Computed properties of Mg4PbSiO8 (P3m1)

Mg4PbSiO8 was built from Mg4SnSiO8 (P3m1; itself made from Mg2SiO4 by substitution) by replacing Sn by Pb.

Structure relaxed by r2SCAN in our DFT code. Also run on that structure: the hybrid HSE06 (our DFT code). Relaxed separately: PBEsol (our DFT code).

Computing times, on virtual CPUs of a shared AMD EPYC server
Method | k-points | One run
r2SCAN (our DFT code) | 5×5×5 | 57 s on 1 CPU
r2SCAN (VASP) | 5×5×5 | not given
PBEsol (our DFT code) | 5×5×5 | 25 s on 1 CPU
TPSS (VASP) | 5×5×5 | not given
TASK (VASP) | 5×5×5 | not given
HSE06 (our DFT code) | 3×3×3 | 53 s on 1 CPU
RS-DDH (our DFT code) | 3×3×3 | 64 s on 1 CPU
HSE06+BSE (VASP) | 6×6×7 | not given
One run is the wall time to compute the 14-atom cell from scratch, at fixed geometry with those k-points, plus any analysis of its bands, orbitals and charges, which differs between methods. One run of RS-DDH (our DFT code) leaves out the run for its permittivity. The time of a method with +BSE in its name includes its semilocal bands and screening, but not the run whose gap it borrows.

A machine-learned potential finds that this structure, once disturbed, distorts and gains at least 7 meV per atom. Spin-orbit coupling is left out of the properties listed below, though the crystal holds Pb.

Property | Method and value
Band gap (eV) | r2SCAN gives 2.51, HSE06 gives 3.63, PBEsol gives 1.95
Formation energy (eV/atom) | r2SCAN gives −2.452, PBEsol gives −2.291
Volume per atom (Å³) | r2SCAN gives 11.52, PBEsol gives 11.57
Mean static permittivity | PBEsol gives 14.4

In r2SCAN the gap is direct; the valence edge is mainly O p; the conduction edge is mainly O p and Pb s. The hybrid RS-DDH in our DFT code disagrees on the band gap, giving 4.77 eV. Excitons were added by the Bethe-Salpeter equation (HSE06+BSE, in VASP), on r2SCAN bands moved rigidly to the gap of HSE06. In tests, such excitons' binding energies lay 10 to 90% above those of published calculations. The ions are held still. In a polar crystal their screening weakens the real binding, at times severalfold if it is well under 1 eV. HSE06's gap is often 1 to 3 eV too narrow in a wide-gap crystal, and about 1 eV in a thin film, which puts the excitons too low by as much, and an index up to 15% too high. In HSE06+BSE, the lowest direct exciton's binding energy is 1.05 eV and the lowest bright exciton's energy is 2.79 eV. The binding energy counts from the smallest direct gap, and that exciton is dark or weak.

At 0 K, PBEsol finds it unstable against strain.

data_Mg4PbSiO8
_symmetry_space_group_name_H-M 'P3m1'
_symmetry_Int_Tables_number 156
_cell_length_a 6.053
_cell_length_b 6.053
_cell_length_c 5.084
_cell_angle_alpha 90
_cell_angle_beta 90
_cell_angle_gamma 120
loop_
_atom_site_label
_atom_site_fract_x
_atom_site_fract_y
_atom_site_fract_z
O1 0.3333 0.6667 0.3506
O2 0.3827 0.1914 0.2148
O3 0.6667 0.3333 0.7488
O4 0.1672 0.3343 0.7417
Mg1 0.505 0.0099 0.5112
Mg2 0 0 0.9604
Si1 0.6667 0.3333 0.0737
Pb1 0.3333 0.6667 0.9634